Relaxed structures: YSeF

Superlattices of YSeF and YSF were built with (010) interfaces. Each has n planes of Se and then n of S, and n was varied. Indices refer to the conventional cell of the ordered crystal (C2/m). Each stands free: its atoms and lattice relaxed, so the two kinds of layer share one in-plane lattice. The two pure crystals are given unstrained, in the same structure.

YSeF (C2/m), relaxed in HSE06 (VASP):
{"group": "C2/m", "cell": {"a": 9.763, "b": 4.001, "c": 6.852, "beta": 107.46}, "sites": [["F", "4i", 0.1726, 0, 0.9028], ["Se", "4i", 0.1007, 0.5, 0.3172], ["Y", "4i", 0.2055, 0.5, 0.7507]]}

YSeF (C2/m), relaxed in PBEsol (VASP):
{"group": "C2/m", "cell": {"a": 9.722, "b": 3.957, "c": 6.735, "beta": 106.77}, "sites": [["F", "4i", 0.1679, 0, 0.9042], ["Se", "4i", 0.1018, 0.5, 0.314], ["Y", "4i", 0.2015, 0.5, 0.7497]]}

YSeF (C2/m), relaxed in r2SCAN (VASP):
{"group": "C2/m", "cell": {"a": 9.788, "b": 4.003, "c": 6.824, "beta": 107.45}, "sites": [["F", "4i", 0.171, 0, 0.9032], ["Se", "4i", 0.1005, 0.5, 0.3139], ["Y", "4i", 0.204, 0.5, 0.7502]]}

Y2SeSF2 (P2/m), 1 + 1 superlattice, relaxed in PBEsol (VASP):
{"group": "P2/m", "cell": {"a": 6.674, "b": 3.922, "c": 9.413, "beta": 105.74}, "sites": [["F", "2m", 0.0927, 0, 0.827], ["F", "2n", 0.0907, 0.5, 0.3473], ["S", "2m", 0.3295, 0, 0.6079], ["Se", "2n", 0.3104, 0.5, 0.1038], ["Y", "2m", 0.2508, 0, 0.309], ["Y", "2n", 0.2533, 0.5, 0.7922]]}

Y2SeSF2 (P2/m), 1 + 1 superlattice, relaxed in r2SCAN (VASP):
{"group": "P2/m", "cell": {"a": 6.754, "b": 3.967, "c": 9.481, "beta": 106.35}, "sites": [["F", "2m", 0.0937, 0, 0.8243], ["F", "2n", 0.0918, 0.5, 0.3444], ["S", "2m", 0.3283, 0, 0.6064], ["Se", "2n", 0.3103, 0.5, 0.1029], ["Y", "2m", 0.2504, 0, 0.3067], ["Y", "2n", 0.2528, 0.5, 0.7903]]}

Y2SeSF2 (P2/c), 2 + 2 superlattice, relaxed in PBEsol (VASP):
{"group": "P2/c", "cell": {"a": 6.672, "b": 7.85, "c": 9.417, "beta": 105.72}, "sites": [["F", "4g", 0.0888, 0.3761, 0.0839], ["F", "4g", 0.0951, 0.1263, 0.5904], ["S", "4g", 0.324, 0.3783, 0.8587], ["Se", "4g", 0.3158, 0.1292, 0.3528], ["Y", "4g", 0.2471, 0.1287, 0.0436], ["Y", "4g", 0.2568, 0.3785, 0.5573]]}

Y2SeSF2 (P2/c), 2 + 2 superlattice, relaxed in r2SCAN (VASP):
{"group": "P2/c", "cell": {"a": 6.751, "b": 7.94, "c": 9.487, "beta": 106.32}, "sites": [["F", "4g", 0.09, 0.3761, 0.0811], ["F", "4g", 0.0956, 0.1262, 0.5875], ["S", "4g", 0.3234, 0.378, 0.8574], ["Se", "4g", 0.3152, 0.1288, 0.3518], ["Y", "4g", 0.2469, 0.1286, 0.0418], ["Y", "4g", 0.2562, 0.3784, 0.5549]]}

YSF (C2/m), relaxed in HSE06 (VASP):
{"group": "C2/m", "cell": {"a": 9.155, "b": 3.93, "c": 6.721, "beta": 105.48}, "sites": [["F", "4i", 0.1621, 0, 0.9101], ["S", "4i", 0.1087, 0.5, 0.3275], ["Y", "4i", 0.2009, 0.5, 0.7467]]}

YSF (C2/m), relaxed in PBEsol (VASP):
{"group": "C2/m", "cell": {"a": 9.109, "b": 3.889, "c": 6.618, "beta": 104.81}, "sites": [["F", "4i", 0.1579, 0, 0.9123], ["S", "4i", 0.11, 0.5, 0.3257], ["Y", "4i", 0.1973, 0.5, 0.7465]]}

YSF (C2/m), relaxed in r2SCAN (VASP):
{"group": "C2/m", "cell": {"a": 9.182, "b": 3.932, "c": 6.69, "beta": 105.3}, "sites": [["F", "4i", 0.1603, 0, 0.9114], ["S", "4i", 0.1089, 0.5, 0.3247], ["Y", "4i", 0.1992, 0.5, 0.747]]}
